Relaxed structures: Mo2SeTe3

Biaxial strain was applied to Mo2SeTe3 in the (0001) plane. Positive strain is tensile. The atoms and the rest of the lattice relaxed, so that the only stress is the imposed one.

Mo2SeTe3 (P3m1), -1.5% biaxial strain in the (0001) plane, relaxed in PBE+D3(BJ) (VASP):
{"group": "P3m1", "cell": {"a": 3.388, "c": 13.534}, "sites": [["Mo", "1a", 0, 0, 0.754], ["Mo", "1c", "2/3", "1/3", 0.2396], ["Se", "1a", 0, 0, 0.1198], ["Te", "1a", 0, 0, 0.3782], ["Te", "1c", "2/3", "1/3", 0.6167], ["Te", "1c", "2/3", "1/3", 0.8917]]}

Mo2SeTe3 (P3m1), -0.75% biaxial strain in the (0001) plane, relaxed in PBE+D3(BJ) (VASP):
{"group": "P3m1", "cell": {"a": 3.414, "c": 13.488}, "sites": [["Mo", "1a", 0, 0, 0.754], ["Mo", "1c", "2/3", "1/3", 0.2396], ["Se", "1a", 0, 0, 0.1201], ["Te", "1a", 0, 0, 0.3779], ["Te", "1c", "2/3", "1/3", 0.617], ["Te", "1c", "2/3", "1/3", 0.8914]]}

Mo2SeTe3 (P3m1), +0.75% biaxial strain in the (0001) plane, relaxed in PBE+D3(BJ) (VASP):
{"group": "P3m1", "cell": {"a": 3.466, "c": 13.397}, "sites": [["Mo", "1a", 0, 0, 0.754], ["Mo", "1c", "2/3", "1/3", 0.2397], ["Se", "1a", 0, 0, 0.1206], ["Te", "1a", 0, 0, 0.3774], ["Te", "1c", "2/3", "1/3", 0.6176], ["Te", "1c", "2/3", "1/3", 0.8907]]}

Mo2SeTe3 (P3m1), +1.5% biaxial strain in the (0001) plane, relaxed in PBE+D3(BJ) (VASP):
{"group": "P3m1", "cell": {"a": 3.492, "c": 13.351}, "sites": [["Mo", "1a", 0, 0, 0.7539], ["Mo", "1c", "2/3", "1/3", 0.2397], ["Se", "1a", 0, 0, 0.1209], ["Te", "1a", 0, 0, 0.3772], ["Te", "1c", "2/3", "1/3", 0.6178], ["Te", "1c", "2/3", "1/3", 0.8904]]}

Mo2SeTe3 (P3m1), +1.5% biaxial strain in the (0001) plane, other dimensions held, relaxed in PBE+D3(BJ) (VASP):
{"group": "P3m1", "cell": {"a": 3.492, "c": 13.442}, "sites": [["Mo", "1a", 0, 0, 0.7539], ["Mo", "1c", "2/3", "1/3", 0.2398], ["Se", "1a", 0, 0, 0.1216], ["Te", "1a", 0, 0, 0.3764], ["Te", "1c", "2/3", "1/3", 0.6186], ["Te", "1c", "2/3", "1/3", 0.8896]]}
